Computed properties of Al2BN2P (Imm2)

Al2BN2P was modelled from Ga2BN2P (Imm2; itself made from GaN by substitution) by replacing Ga by Al.

The geometry is from r2SCAN (VASP, 520 eV cutoff) under symmetry constraints. Single-point runs followed with the hybrid HSE06 (VASP).

Computing times, on virtual CPUs of a shared Intel Xeon server
Method | k-points | One run
r2SCAN (VASP) | 8×8×8 | 95 s on 1 CPU
SCAN (VASP) | 8×8×8 | 1.9 min on 1 CPU
HSE06 (VASP) | 4×4×4 | 3.5 min on 1 CPU
HSE12s (VASP) | 4×4×4 | 4.7 min on 1 CPU
RPA@r2SCAN (VASP) | n/a | 21 min on 8 CPUs
One run is the wall time to compute the 6-atom cell from scratch, at fixed geometry with those k-points, plus any analysis of its bands, orbitals and charges, which differs between methods. The RPA's time for a cell covers about twenty starts of its program, on the primitive cell and several k-meshes, which count as one run.

The formation energy's elemental references include orthorhombic P. A mobility here is the drift mobility that phonons alone allow, with no impurities, defects or alloy disorder; a Hall mobility can be 0.6 to 2 times that. It is from the Boltzmann equation at the r2SCAN geometry, with bands fitted to a separate HSE06 run and spin–orbit coupling added. The phonons and couplings are PBEsol's, as the program for them takes no meta-GGA. The phonons are adjusted to match the speeds of sound and zone-centre vibrations of r2SCAN (VASP), and PBEsol's permittivity is lowered by a rule tuned to measured ones. In tests with r2SCAN the mobility was 0.7 to 1.2 times the highest measured one for the purest crystals (Si, Ge, GaAs and InP). Across 33 crystals this ratio was typically 1.3, as it was with PBEsol, and between 0.8 and 5 in four cases out of five. A change of under about 10% can be numerical.

Method | Band gap (eV) | Formation energy (eV/atom) | Volume per atom (Å³) | Electron mobility at 300 K (mean over directions), in cm²/(V s)
r2SCAN | 1.27 | −0.983 | 11.13 | 660
HSE06 | 1.77 | n/a | n/a | n/a

In r2SCAN the gap is indirect; the valence edge is mainly P p, B p and N p; the conduction edge is mainly Al p and N s. PBEsol in the program Quantum ESPRESSO disagrees on the band gap, giving 0.66 eV. Local-orbital PBEsol in the program SIESTA disagrees on the band gap, giving 0.79 eV.

At 0 K, r2SCAN finds no imaginary vibration at the zone centre. The RPA's numerical error is about 5 meV per atom in a crystal with a clear gap and 15 in one without, or at times three times that, so it doesn't resolve smaller differences. In RPA@r2SCAN (VASP), at the r2SCAN geometry, this crystal's formation energy from the elements is −0.959 eV/atom.

The crystal is orthorhombic (Imm2). Its primitive cell in extended XYZ format, in Å:
6
Lattice="-3.1471 0 0 0 0 -4.6213 1.5735 -4.5937 -2.3107" pbc="T T T"
B 0 0 -4.336
N -1.574 -3.173 -5.864
N 0 -1.421 -3.554
P -1.574 0 -0.91
Al 0 -2.896 -4.799
Al -1.574 -1.697 -2.489